Relaxed structures: HfSnSe4

In a sheet of HfSnSe4, every Se atom was replaced by S or Te. Each began in the structure of HfSnSe4, and the atoms and the in-plane lattice relaxed within its symmetry.

A sheet of HfSnS4, held on the lattice of HfSnSe4, relaxed in PBEsol (GPAW):
6
Lattice="6.6401 0 0 0 3.7067 0 0 0 16.2407" pbc="T T F"
S 2.22 0 6.72
S 5.582 1.853 6.726
Hf 0 0 8.12
Sn 3.32 1.853 8.12
S 4.42 0 9.521
S 1.059 1.853 9.515
